Relaxed structures: Ta5Nb2

Films of Ta5Nb2 were cut with (001) or (101) faces. Each has the bulk's composition, and bare surfaces. Indices refer to the conventional cell of the ordered crystal (I4/mmm). On the cubic axes of the simpler crystal in which Nb and Ta aren't told apart, (001) is of the type {100} and (101) is of the type {710}. The in-plane lattice was held at the bulk's, and all atoms relaxed.

The (001) surface of Ta5Nb2 (I4/mmm), 11.5 Å film, relaxed in r2SCAN:
7
Lattice="3.301 0 0 0 3.301 0 0 0 22.8568" pbc="T T F"
Nb 0 0 6.603
Ta 1.651 1.651 8.079
Ta 0 0 9.73
Ta 1.651 1.651 11.428
Ta 0 0 13.127
Ta 1.651 1.651 14.778
Nb 0 0 16.254

The (001) surface of Ta5Nb2 (I4/mmm), 11.5 Å film, relaxed in PBEsol:
7
Lattice="3.2762 0 0 0 3.2762 0 0 0 22.8568" pbc="T T F"
Nb 0 0 6.638
Ta 1.638 1.638 8.112
Ta 0 0 9.753
Ta 1.638 1.638 11.428
Ta 0 0 13.104
Ta 1.638 1.638 14.745
Nb 0 0 16.219

The (101) surface of Ta5Nb2 (I4/mmm), 9.7 Å film, relaxed in r2SCAN:
21
Lattice="3.301 0 0 -1.6505 11.6963 0 0 0 22.2685" pbc="T T F"
Ta 1.651 1.524 6.69
Nb 1.651 4.663 7.085
Ta 1.651 7.998 7.592
Ta 1.651 11.315 7.829
Ta 0 2.813 8.401
Nb 0 6.095 8.739
Ta 0 9.416 9.227
Ta 1.651 0.942 9.73
Nb 1.651 4.245 10.184
Ta 1.651 7.488 10.566
Ta 1.651 10.762 11.134
Ta 0 2.341 11.702
Nb 0 5.583 12.084
Ta 0 8.887 12.538
Ta 1.651 0.413 13.041
Nb 1.651 3.733 13.529
Ta 1.651 7.016 13.867
Ta 1.651 10.209 14.439
Ta 0 1.83 14.676
Nb 0 5.166 15.183
Ta 0 8.304 15.579

The (101) surface of Ta5Nb2 (I4/mmm), 9.7 Å film, relaxed in PBEsol:
21
Lattice="3.2762 0 0 -1.6381 11.5996 0 0 0 22.2685" pbc="T T F"
Ta 1.638 1.522 6.709
Nb 1.638 4.623 7.109
Ta 1.638 7.926 7.608
Ta 1.638 11.228 7.854
Ta 0 2.798 8.426
Nb 0 6.043 8.766
Ta 0 9.338 9.236
Ta 1.638 0.938 9.738
Nb 1.638 4.212 10.193
Ta 1.638 7.425 10.575
Ta 1.638 10.673 11.134
Ta 0 2.322 11.693
Nb 0 5.535 12.076
Ta 0 8.809 12.53
Ta 1.638 0.409 13.033
Nb 1.638 3.704 13.503
Ta 1.638 6.949 13.843
Ta 1.638 10.119 14.415
Ta 0 1.821 14.661
Nb 0 5.124 15.159
Ta 0 8.225 15.559
